Relaxed structures: SnGe3Se4

Shear strain was applied to SnGe3Se4 between [010] and [001]. The strain is the decrease of the right angle between them, in hundredths of a radian. Indices refer to the conventional cell of the ordered crystal (Pm). Only the atoms relaxed in the strained cells.

SnGe3Se4 (Pm), relaxed in LDA (CP2K):
{"group": "Pm", "cell": {"a": 4.31, "b": 3.886, "c": 10.873, "beta": 90.38}, "sites": [["Ge", "1a", 0.6189, 0, 0.3809], ["Ge", "1b", 0.1124, 0.5, 0.1284], ["Ge", "1b", 0.3862, 0.5, 0.6168], ["Se", "1a", 0.5006, 0, 0.1481], ["Se", "1a", 0.9953, 0, 0.6348], ["Se", "1b", 0.0059, 0.5, 0.3562], ["Se", "1b", 0.4732, 0.5, 0.8479], ["Sn", "1a", 0.9076, 0, 0.8868]]}

SnGe3Se4 (Pm), +1.12% shear strain between [010] and [001], relaxed in rev-vdW-DF2 (VASP):
8
Lattice="-0.0002 -0.0311 4.4154 3.9635 0.0222 0 0.0628 11.2132 -0.0006" pbc="T T T"
Se 1.989 3.988 0.023
Ge 2.001 1.471 0.5
Ge 2.04 6.962 1.693
Se 2.028 9.506 2.093
Se 0.017 1.644 2.209
Ge 3.967 4.222 2.732
Sn 4.008 9.912 4.02
Se 0.055 7.112 4.39

SnGe3Se4 (Pm), +1.12% shear strain between [010] and [001], relaxed in LDA (CP2K):
8
Lattice="-0.0002 -0.0283 4.3117 3.8856 0.0215 0 0.0616 10.8713 0.004" pbc="T T T"
Se 1.952 3.883 0.026
Ge 1.963 1.403 0.486
Ge 1.998 6.706 1.668
Se 1.988 9.216 2.043
Se 0.018 1.596 2.159
Ge 3.891 4.144 2.67
Sn 3.928 9.637 3.916
Se 0.052 6.873 4.294

SnGe3Se4 (Pm), +2.25% shear strain between [010] and [001], relaxed in rev-vdW-DF2 (VASP):
8
Lattice="-0.0003 -0.0311 4.4154 3.9635 0.0446 0 0.1262 11.2132 -0.0006" pbc="T T T"
Se 1.999 3.999 0.023
Ge 2.021 1.482 0.501
Ge 2.095 6.974 1.693
Se 2.073 9.518 2.092
Se 0.036 1.644 2.209
Ge 3.974 4.243 2.732
Sn 4.052 9.934 4.02
Se 0.108 7.112 4.389

SnGe3Se4 (Pm), +2.25% shear strain between [010] and [001], relaxed in LDA (CP2K):
8
Lattice="-0.0003 -0.0283 4.3117 3.8856 0.0432 0 0.1237 10.8713 0.004" pbc="T T T"
Se 1.961 3.894 0.028
Ge 1.982 1.415 0.487
Ge 2.054 6.718 1.667
Se 2.033 9.228 2.042
Se 0.036 1.595 2.161
Ge 3.896 4.165 2.67
Sn 3.971 9.657 3.916
Se 0.104 6.873 4.293

SnGe3Se4 (Pm), +3.38% shear strain between [010] and [001], relaxed in rev-vdW-DF2 (VASP):
8
Lattice="-0.0005 -0.0311 4.4154 3.9635 0.067 0 0.1896 11.2132 -0.0006" pbc="T T T"
Se 2.007 4.01 0.025
Ge 2.04 1.494 0.502
Ge 2.152 6.987 1.692
Se 2.12 9.53 2.091
Se 0.053 1.643 2.211
Ge 3.979 4.264 2.733
Sn 4.096 9.955 4.019
Se 0.162 7.113 4.387

SnGe3Se4 (Pm), +3.38% shear strain between [010] and [001], relaxed in LDA (CP2K):
8
Lattice="-0.0005 -0.0283 4.3117 3.8856 0.0649 0 0.1858 10.8713 0.004" pbc="T T T"
Se 1.97 3.905 0.03
Ge 2.002 1.426 0.488
Ge 2.109 6.731 1.665
Se 2.078 9.241 2.04
Se 0.053 1.593 2.163
Ge 3.901 4.184 2.671
Sn 4.014 9.678 3.915
Se 0.157 6.873 4.291
